Relaxed structures: La2YLu3O9

The amount of S in La2YLu3O9 was varied, by putting it in place of one O atom (site 7 of 9) in cells of 60 and 15 atoms. In each cell the atoms and the lattice relaxed.

S substituting for O (site 7 of 9) in La2YLu3O9 (P3m1), 2.78% S, relaxed in HSE06:
{"group": "P3m1", "cell": {"a": 7.538, "c": 17.638}, "sites": [["La", "1c", "2/3", "1/3", 0.5892], ["La", "1c", "2/3", "1/3", 0.9254], ["La", "3d", 0.1662, 0.3324, 0.581], ["La", "3d", 0.1662, 0.3324, 0.9248], ["Lu", "1a", 0, 0, 0.0906], ["Lu", "1a", 0, 0, 0.4087], ["Lu", "1c", "2/3", "1/3", 0.2576], ["Lu", "3d", 0.1886, 0.3771, 0.2523], ["Lu", "3d", 0.5006, 0.0012, 0.0926], ["Lu", "3d", 0.5121, 0.0243, 0.413], ["O", "1a", 0, 0, 0.5331], ["O", "1a", 0, 0, 0.8797], ["O", "1b", "1/3", "2/3", 0.0084], ["O", "1b", "1/3", "2/3", 0.3156], ["O", "1b", "1/3", "2/3", 0.6683], ["O", "1c", "2/3", "1/3", 0.1155], ["O", "1c", "2/3", "1/3", 0.4581], ["O", "1c", "2/3", "1/3", 0.7771], ["O", "3d", 0.0037, 0.5018, 0.2142], ["O", "3d", 0.0047, 0.5023, 0.5399], ["O", "3d", 0.1661, 0.3322, 0.121], ["O", "3d", 0.1664, 0.3327, 0.4278], ["O", "3d", 0.1672, 0.3343, 0.7817], ["O", "3d", 0.3246, 0.1623, 0.0081], ["O", "3d", 0.3246, 0.1623, 0.6659], ["O", "3d", 0.3999, 0.2, 0.336], ["O", "3d", 0.5016, 0.0032, 0.8807], ["S", "1a", 0, 0, 0.2448], ["Y", "1a", 0, 0, 0.7517], ["Y", "3d", 0.0035, 0.5017, 0.7531]]}

S substituting for O (site 7 of 9) in La2YLu3O9 (P3m1), 2.78% S, relaxed in PBEsol:
{"group": "P3m1", "cell": {"a": 7.504, "c": 17.379}, "sites": [["La", "1c", "2/3", "1/3", 0.5896], ["La", "1c", "2/3", "1/3", 0.927], ["La", "3d", 0.1661, 0.3323, 0.5811], ["La", "3d", 0.1663, 0.3326, 0.9263], ["Lu", "1a", 0, 0, 0.092], ["Lu", "1a", 0, 0, 0.4074], ["Lu", "1c", "2/3", "1/3", 0.2562], ["Lu", "3d", 0.1883, 0.3766, 0.254], ["Lu", "3d", 0.5004, 0.0008, 0.0928], ["Lu", "3d", 0.512, 0.0239, 0.4121], ["O", "1a", 0, 0, 0.5324], ["O", "1a", 0, 0, 0.8805], ["O", "1b", "1/3", "2/3", 0.0091], ["O", "1b", "1/3", "2/3", 0.3179], ["O", "1b", "1/3", "2/3", 0.6673], ["O", "1c", "2/3", "1/3", 0.1167], ["O", "1c", "2/3", "1/3", 0.4571], ["O", "1c", "2/3", "1/3", 0.7768], ["O", "3d", 0.0044, 0.5022, 0.5389], ["O", "3d", 0.0047, 0.5023, 0.215], ["O", "3d", 0.1661, 0.3321, 0.1206], ["O", "3d", 0.1663, 0.3326, 0.4259], ["O", "3d", 0.167, 0.334, 0.7816], ["O", "3d", 0.3245, 0.1623, 0.6653], ["O", "3d", 0.3274, 0.1637, 0.0088], ["O", "3d", 0.3984, 0.1992, 0.3349], ["O", "3d", 0.5013, 0.0026, 0.8811], ["S", "1a", 0, 0, 0.2444], ["Y", "1a", 0, 0, 0.7516], ["Y", "3d", 0.0034, 0.5017, 0.7528]]}

S substituting for O (site 7 of 9) in La2YLu3O9 (P3m1), 2.78% S, relaxed in r2SCAN:
{"group": "P3m1", "cell": {"a": 7.543, "c": 17.571}, "sites": [["La", "1c", "2/3", "1/3", 0.5886], ["La", "1c", "2/3", "1/3", 0.9274], ["La", "3d", 0.1662, 0.3324, 0.5804], ["La", "3d", 0.1663, 0.3326, 0.9265], ["Lu", "1a", 0, 0, 0.0924], ["Lu", "1a", 0, 0, 0.4072], ["Lu", "1c", "2/3", "1/3", 0.2565], ["Lu", "3d", 0.1884, 0.3768, 0.2538], ["Lu", "3d", 0.5004, 0.0009, 0.0938], ["Lu", "3d", 0.5122, 0.0244, 0.4115], ["O", "1a", 0, 0, 0.5315], ["O", "1a", 0, 0, 0.8806], ["O", "1b", "1/3", "2/3", 0.0101], ["O", "1b", "1/3", "2/3", 0.3168], ["O", "1b", "1/3", "2/3", 0.6675], ["O", "1c", "2/3", "1/3", 0.1173], ["O", "1c", "2/3", "1/3", 0.4568], ["O", "1c", "2/3", "1/3", 0.7769], ["O", "3d", 0.005, 0.5025, 0.2151], ["O", "3d", 0.0052, 0.5026, 0.538], ["O", "3d", 0.1661, 0.3322, 0.1214], ["O", "3d", 0.1662, 0.3324, 0.4248], ["O", "3d", 0.167, 0.3341, 0.7816], ["O", "3d", 0.3249, 0.1625, 0.6653], ["O", "3d", 0.3267, 0.1633, 0.0099], ["O", "3d", 0.4003, 0.2001, 0.3349], ["O", "3d", 0.5014, 0.0029, 0.8813], ["S", "1a", 0, 0, 0.2449], ["Y", "1a", 0, 0, 0.7518], ["Y", "3d", 0.0033, 0.5016, 0.7529]]}

S substituting for O (site 7 of 9) in La2YLu3O9 (P3m1), 2.78% S, relaxed in r2SCAN+D3(BJ):
{"group": "P3m1", "cell": {"a": 7.525, "c": 17.464}, "sites": [["La", "1c", "2/3", "1/3", 0.5888], ["La", "1c", "2/3", "1/3", 0.9277], ["La", "3d", 0.1662, 0.3323, 0.5804], ["La", "3d", 0.1663, 0.3327, 0.9268], ["Lu", "1a", 0, 0, 0.0923], ["Lu", "1a", 0, 0, 0.4066], ["Lu", "1c", "2/3", "1/3", 0.2559], ["Lu", "3d", 0.1882, 0.3764, 0.2545], ["Lu", "3d", 0.5002, 0.0005, 0.0937], ["Lu", "3d", 0.512, 0.0239, 0.4112], ["O", "1a", 0, 0, 0.5314], ["O", "1a", 0, 0, 0.8807], ["O", "1b", "1/3", "2/3", 0.0104], ["O", "1b", "1/3", "2/3", 0.3179], ["O", "1b", "1/3", "2/3", 0.6674], ["O", "1c", "2/3", "1/3", 0.1175], ["O", "1c", "2/3", "1/3", 0.4565], ["O", "1c", "2/3", "1/3", 0.7768], ["O", "3d", 0.0051, 0.5025, 0.2155], ["O", "3d", 0.0052, 0.5026, 0.5379], ["O", "3d", 0.1662, 0.3324, 0.1213], ["O", "3d", 0.1662, 0.3324, 0.4244], ["O", "3d", 0.167, 0.3341, 0.7815], ["O", "3d", 0.325, 0.1625, 0.6654], ["O", "3d", 0.3269, 0.1635, 0.0101], ["O", "3d", 0.3988, 0.1994, 0.3346], ["O", "3d", 0.5014, 0.0028, 0.8813], ["S", "1a", 0, 0, 0.2445], ["Y", "1a", 0, 0, 0.7516], ["Y", "3d", 0.0032, 0.5016, 0.7527]]}

S substituting for O (site 7 of 9) in La2YLu3O9 (P3m1), 11.1% S, relaxed in HSE06:
15
Lattice="3.7371 0 0 -1.8685 -3.2364 0 0 0 -19.2213" pbc="T T T"
O 1.869 -1.079 -18.903
La 0 -2.158 -17.679
O 0 0 -16.688
O 0 -2.158 -14.766
Y 0 0 -14.517
O 1.869 -1.079 -12.731
La 0 -2.158 -11.497
O 0 0 -10.512
O 0 -2.158 -8.598
Lu 0 0 -8.387
O 1.869 -1.079 -6.704
Lu 0 -2.158 -5.657
S 0 0 -4.17
O 0 -2.158 -1.548
Lu 0 0 -1.414

S substituting for O (site 7 of 9) in La2YLu3O9 (P3m1), 11.1% S, relaxed in PBEsol:
15
Lattice="3.7201 0 0 -1.86 -3.2217 0 0 0 -18.887" pbc="T T T"
O 1.86 -1.074 -18.598
La 0 -2.148 -17.379
O 0 0 -16.408
O 0 -2.148 -14.517
Y 0 0 -14.246
O 1.86 -1.074 -12.514
La 0 -2.148 -11.287
O 0 0 -10.321
O 0 -2.148 -8.436
Lu 0 0 -8.214
O 1.86 -1.074 -6.599
Lu 0 -2.148 -5.57
S 0 0 -4.097
O 0 -2.148 -1.529
Lu 0 0 -1.382

S substituting for O (site 7 of 9) in La2YLu3O9 (P3m1), 11.1% S, relaxed in r2SCAN:
15
Lattice="3.7402 0 0 -1.8701 -3.2391 0 0 0 -19.1148" pbc="T T T"
O 1.87 -1.08 -18.833
La 0 -2.159 -17.602
O 0 0 -16.603
O 0 -2.159 -14.682
Y 0 0 -14.426
O 1.87 -1.08 -12.659
La 0 -2.159 -11.418
O 0 0 -10.427
O 0 -2.159 -8.517
Lu 0 0 -8.311
O 1.87 -1.08 -6.669
Lu 0 -2.159 -5.636
S 0 0 -4.157
O 0 -2.159 -1.555
Lu 0 0 -1.423

S substituting for O (site 7 of 9) in La2YLu3O9 (P3m1), 11.1% S, relaxed in r2SCAN+D3(BJ):
15
Lattice="3.7313 0 0 -1.8657 -3.2314 0 0 0 -18.9878" pbc="T T T"
O 1.866 -1.077 -18.715
La 0 -2.154 -17.48
O 0 0 -16.493
O 0 -2.154 -14.589
Y 0 0 -14.321
O 1.866 -1.077 -12.582
La 0 -2.154 -11.339
O 0 0 -10.358
O 0 -2.154 -8.464
Lu 0 0 -8.247
O 1.866 -1.077 -6.632
Lu 0 -2.154 -5.597
S 0 0 -4.127
O 0 -2.154 -1.551
Lu 0 0 -1.406
